HfCuSn (F-43m)

HfCuSn was built from HfIrSn (F-43m) by replacing Ir by Cu.

Method
r2SCAN: meta-GGA DFT (our DFT code), gave the structure
HSE06: hybrid DFT (our DFT code), relaxed for itself

Computing times, on virtual CPUs of a shared AMD EPYC server
Method | k-points | One run
r2SCAN (our DFT code) | 10×10×10 | 24 s on 1 CPU
SCAN (VASP) | 10×10×10 | not given
HISS+SOC (our DFT code) | 8×8×8 | 2.1 min on 8 CPUs
HSE06 (our DFT code) | 8×8×8 | 52 s on 2 CPUs
One run is the wall time to compute the 3-atom cell from scratch, at fixed geometry with those k-points, plus any analysis of its bands, orbitals and charges, which differs between methods.

The plasma energy is the unscreened one, from the bands' slopes on the Fermi surface, which was sampled on a fine grid of its own, and not on the k-mesh. It is not the plasmon's energy, which is shifted by transitions between bands. Among metals that have been measured, Drude fits to optical data mostly come within 10% of such values for simple and noble metals. They are up to about 40% lower for transition metals and their compounds, and lower still for strongly correlated ones. Spin-orbit coupling can matter with Hf: in tests on metals with 5d elements, it lowered the plasma energy by 5% typically and 17% at most. The resistivity is only the part that phonons cause in a perfect, ordered crystal, by the Boltzmann equation with harmonic phonons and no thermal expansion. In tests, half of 74 compounds measured 1.1 to 2 times r2SCAN's value, or 1.2 to 2.1 times PBEsol's, in part from their defects. A quarter measured more, carbides often several times as much, and a few about a third less than was computed. Spin-orbit coupling is left out, and can matter with Hf: in tests with Ta, W, Re, Ir and Pt, leaving it out put the resistivity 4 to 36% low. HSE06 tends to make a metal's bands too wide and its moments too large, so a GGA is often nearer to measurement.

Properties
Property | r2SCAN | HSE06
Formation energy (eV/atom) | −0.214 | −0.201
Volume per atom (Å³) | 19.49 | 19.60
Resistivity from phonons at 300 K (mean over directions), in μΩ cm | 24.4 | n/a
Drude plasma energy (mean over directions), in eV | 4.81 | n/a

It has no band gap in r2SCAN, and the states at the Fermi level are mainly Hf d. It has none in HISS+SOC or HSE06 either.

Experiment
A sample of this composition has been made, with a cell that fits P63mc (Romaka et al., 2024).

Stability
At 0 K, r2SCAN finds no imaginary vibration in a supercell of 192 atoms.

Structure
data_HfCuSn
_symmetry_space_group_name_H-M 'F-43m'
_symmetry_Int_Tables_number 216
_cell_length_a 6.162
_cell_length_b 6.162
_cell_length_c 6.162
_cell_angle_alpha 90
_cell_angle_beta 90
_cell_angle_gamma 90
loop_
_atom_site_label
_atom_site_fract_x
_atom_site_fract_y
_atom_site_fract_z
Sn1 0 0 0.5
Hf1 0 0 0
Cu1 0.25 0.25 0.25